Relaxed structures: Fe3Co2Pt2Ni5

One point defect at a time was put into Fe3Co2Pt2Ni5: Ni vacancy (site 2 of 5); Co-on-Pt antisite (next to 4 Co, 4 Fe, 2 Ni and 2 Pt). The perfect cell has 48 atoms. Its lattice was held, and the atoms relaxed.

Fe3Co2Pt2Ni5 (Pmm2), spin-polarized, relaxed in r2SCAN:
{"group": "Pmm2", "cell": {"a": 3.593, "b": 3.653, "c": 10.797}, "sites": [["Co", "1a", 0, 0, 0.1809], ["Co", "1d", 0.5, 0.5, 0.1805], ["Fe", "1b", 0, 0.5, 0.0155], ["Fe", "1b", 0, 0.5, 0.3351], ["Fe", "1b", 0, 0.5, 0.652], ["Ni", "1a", 0, 0, 0.4962], ["Ni", "1a", 0, 0, 0.8219], ["Ni", "1c", 0.5, 0, 0.3415], ["Ni", "1c", 0.5, 0, 0.6534], ["Ni", "1d", 0.5, 0.5, 0.4959], ["Pt", "1c", 0.5, 0, 0.0058], ["Pt", "1d", 0.5, 0.5, 0.8213]]}

Fe3Co2Pt2Ni5 (Pmm2), spin-polarized, relaxed in PBEsol:
{"group": "Pmm2", "cell": {"a": 3.58, "b": 3.618, "c": 10.644}, "sites": [["Co", "1b", 0, 0.5, 0.1805], ["Co", "1c", 0.5, 0, 0.1806], ["Fe", "1a", 0, 0, 0.0153], ["Fe", "1a", 0, 0, 0.3343], ["Fe", "1a", 0, 0, 0.6521], ["Ni", "1b", 0, 0.5, 0.4955], ["Ni", "1b", 0, 0.5, 0.8236], ["Ni", "1c", 0.5, 0, 0.4952], ["Ni", "1d", 0.5, 0.5, 0.3387], ["Ni", "1d", 0.5, 0.5, 0.6532], ["Pt", "1c", 0.5, 0, 0.8227], ["Pt", "1d", 0.5, 0.5, 0.0084]]}

A neutral Ni vacancy (site 2 of 5) in Fe3Co2Pt2Ni5 (Pmm2), 48-atom cell, spin-polarized, relaxed in r2SCAN:
{"group": "Fmm2", "cell": {"a": 7.305, "b": 14.374, "c": 21.595}, "sites": [["Co", "4a", 0, 0, 0.284], ["Co", "4a", 0, 0, 0.7841], ["Co", "8c", 0, 0.2487, 0.2843], ["Co", "16e", 0.2484, 0.1248, 0.2841], ["Fe", "8c", 0, 0.1211, 0.0522], ["Fe", "8c", 0, 0.1212, 0.2047], ["Fe", "8c", 0, 0.125, 0.8668], ["Fe", "8c", 0, 0.1251, 0.3682], ["Fe", "8c", 0, 0.1257, 0.5487], ["Fe", "8c", 0, 0.1259, 0.7074], ["Ni", "4a", 0, 0, 0.6267], ["Ni", "8b", 0.25, 0.25, 0.0482], ["Ni", "8b", 0.25, 0.25, 0.2043], ["Ni", "8c", 0, 0.2475, 0.1272], ["Ni", "8d", 0.2496, 0, 0.5494], ["Ni", "8d", 0.2496, 0, 0.7027], ["Ni", "16e", 0.2449, 0.1263, 0.627], ["Ni", "16e", 0.2494, 0.125, 0.4645], ["Pt", "4a", 0, 0, 0.4642], ["Pt", "4a", 0, 0, 0.9657], ["Pt", "8b", 0.25, 0.25, 0.3719], ["Pt", "8c", 0, 0.2483, 0.9647], ["Pt", "8d", 0.2496, 0, 0.8721]]}

A neutral Ni vacancy (site 2 of 5) in Fe3Co2Pt2Ni5 (Pmm2), 48-atom cell, spin-polarized, relaxed in PBEsol:
{"group": "Fmm2", "cell": {"a": 7.235, "b": 14.32, "c": 21.288}, "sites": [["Co", "4a", 0, 0, 0.284], ["Co", "4a", 0, 0, 0.7841], ["Co", "8c", 0, 0.2484, 0.2842], ["Co", "16e", 0.2488, 0.1247, 0.2843], ["Fe", "8c", 0, 0.1212, 0.052], ["Fe", "8c", 0, 0.1213, 0.2051], ["Fe", "8c", 0, 0.125, 0.8668], ["Fe", "8c", 0, 0.1252, 0.368], ["Fe", "8c", 0, 0.1255, 0.5487], ["Fe", "8c", 0, 0.1258, 0.708], ["Ni", "4a", 0, 0, 0.6274], ["Ni", "8b", 0.25, 0.25, 0.0484], ["Ni", "8b", 0.25, 0.25, 0.2057], ["Ni", "8c", 0, 0.2479, 0.1274], ["Ni", "8d", 0.2487, 0, 0.0497], ["Ni", "8d", 0.2499, 0, 0.7041], ["Ni", "16e", 0.246, 0.1261, 0.6273], ["Ni", "16e", 0.2493, 0.1248, 0.4637], ["Pt", "4a", 0, 0, 0.4639], ["Pt", "4a", 0, 0, 0.9646], ["Pt", "8b", 0.25, 0.25, 0.3708], ["Pt", "8c", 0, 0.2484, 0.9642], ["Pt", "8d", 0.25, 0, 0.371]]}

A neutral Co-on-Pt antisite (next to 4 Co, 4 Fe, 2 Ni and 2 Pt) in Fe3Co2Pt2Ni5 (Pmm2), 48-atom cell, spin-polarized, relaxed in r2SCAN:
{"group": "Fmm2", "cell": {"a": 7.305, "b": 14.374, "c": 21.595}, "sites": [["Co", "4a", 0, 0, 0.624], ["Co", "8b", 0.25, 0.25, 0.0351], ["Co", "8c", 0, 0.124, 0.0346], ["Co", "8c", 0, 0.1241, 0.5358], ["Co", "8d", 0.2451, 0, 0.5358], ["Fe", "16e", 0.2385, 0.1214, 0.6177], ["Fe", "16e", 0.2498, 0.1251, 0.958], ["Fe", "16e", 0.2499, 0.1247, 0.7984], ["Ni", "4a", 0, 0, 0.2978], ["Ni", "4a", 0, 0, 0.4545], ["Ni", "4a", 0, 0, 0.7976], ["Ni", "4a", 0, 0, 0.9548], ["Ni", "8b", 0.25, 0.25, 0.377], ["Ni", "8c", 0, 0.1243, 0.2142], ["Ni", "8c", 0, 0.1249, 0.3769], ["Ni", "8c", 0, 0.125, 0.8768], ["Ni", "8c", 0, 0.1253, 0.7122], ["Ni", "8c", 0, 0.2497, 0.2982], ["Ni", "8c", 0, 0.2499, 0.4547], ["Ni", "8d", 0.2497, 0, 0.877], ["Pt", "4a", 0, 0, 0.1217], ["Pt", "8b", 0.25, 0.25, 0.2141], ["Pt", "8c", 0, 0.2469, 0.1219], ["Pt", "8d", 0.2463, 0, 0.7123]]}

A neutral Co-on-Pt antisite (next to 4 Co, 4 Fe, 2 Ni and 2 Pt) in Fe3Co2Pt2Ni5 (Pmm2), 48-atom cell, spin-polarized, relaxed in PBEsol:
{"group": "Fmm2", "cell": {"a": 7.235, "b": 14.32, "c": 21.288}, "sites": [["Co", "4a", 0, 0, 0.6221], ["Co", "8b", 0.25, 0.25, 0.035], ["Co", "8c", 0, 0.1235, 0.5362], ["Co", "8c", 0, 0.1244, 0.0347], ["Co", "8d", 0.2453, 0, 0.5361], ["Fe", "16e", 0.2393, 0.1216, 0.6178], ["Fe", "16e", 0.2497, 0.1251, 0.9584], ["Fe", "16e", 0.25, 0.1247, 0.2984], ["Ni", "4a", 0, 0, 0.2977], ["Ni", "4a", 0, 0, 0.4562], ["Ni", "4a", 0, 0, 0.7978], ["Ni", "4a", 0, 0, 0.9562], ["Ni", "8b", 0.25, 0.25, 0.3773], ["Ni", "8c", 0, 0.1242, 0.2132], ["Ni", "8c", 0, 0.1249, 0.3771], ["Ni", "8c", 0, 0.125, 0.8773], ["Ni", "8c", 0, 0.125, 0.7113], ["Ni", "8c", 0, 0.2495, 0.456], ["Ni", "8c", 0, 0.25, 0.7982], ["Ni", "8d", 0.2498, 0, 0.8774], ["Pt", "4a", 0, 0, 0.1206], ["Pt", "8b", 0.25, 0.25, 0.2134], ["Pt", "8c", 0, 0.2474, 0.1206], ["Pt", "8d", 0.2457, 0, 0.7116]]}
